Tetragonal YNb2Ge2 from first principles

YNb2Ge2 was built from YV2Ge2 (I4/mmm) by replacing V by Nb.

We optimised the atoms and lattice with plane-wave r2SCAN in our DFT code, keeping the symmetry. For comparison we relaxed it with the hybrid HSE06 (our DFT code).

Computing times, on virtual CPUs of a shared AMD EPYC server
Method | k-points | One run
r2SCAN (our DFT code) | 9×9×9 | 39 s on 1 CPU
rSCAN (VASP) | 9×9×9 | not given
mBEEF (VASP) | 9×9×9 | not given
HSE12s (our DFT code) | 7×7×7 | 31 s on 4 CPUs
HSE06 (our DFT code) | 7×7×7 | 27 s on 4 CPUs
One run is the wall time to compute the 5-atom cell from scratch, at fixed geometry with those k-points, plus any analysis of its bands, orbitals and charges, which differs between methods.

The plasma energy is the unscreened one, from the bands' slopes on the Fermi surface, which was sampled on a fine grid of its own, and not on the k-mesh. It is not the plasmon's energy, which is shifted by transitions between bands. Among metals that have been measured, Drude fits to optical data mostly come within 10% of such values for simple and noble metals. They are up to about 40% lower for transition metals and their compounds, and lower still for strongly correlated ones. The mean over directions is a root mean square, and can be far from the value in any one direction: here the values in the basal plane and along c differ by a factor of up to 1.9. The resistivity is only the part that phonons cause in a perfect, ordered crystal, by the Boltzmann equation with harmonic phonons and no thermal expansion. In tests, half of 74 compounds measured 1.1 to 2 times r2SCAN's value, or 1.2 to 2.1 times PBEsol's, in part from their defects. A quarter measured more, carbides often several times as much, and a few about a third less than was computed. The mean over directions is the inverse of the mean conductivity, and is near a polycrystal's value. HSE06 tends to make a metal's bands too wide and its moments too large, so a GGA is often nearer to measurement.

Tetragonal, I4/mmm (No. 139), with a = 4.039 Å, c = 11.988 Å
Nb 4d (0, 1/2, 1/4)
Ge 4e (0, 0, 0.3971)
Y 2a (0, 0, 0)

Property | Method and value
Formation energy (eV/atom) | r2SCAN gives −0.695, HSE06 gives −0.736
Volume per atom (Å³) | r2SCAN gives 19.56, HSE06 gives 19.42
Resistivity from phonons at 300 K (mean over directions), in μΩ cm | r2SCAN gives 13.5
Drude plasma energy (mean over directions), in eV | r2SCAN gives 3.99

It has no band gap in r2SCAN, and the states at the Fermi level are mainly Nb d and Y d. It has none in HSE12s or HSE06 either.

At 0 K, r2SCAN finds no imaginary vibration in a supercell of 320 atoms, though PBEsol in our DFT code finds almost no stiffness against one strain.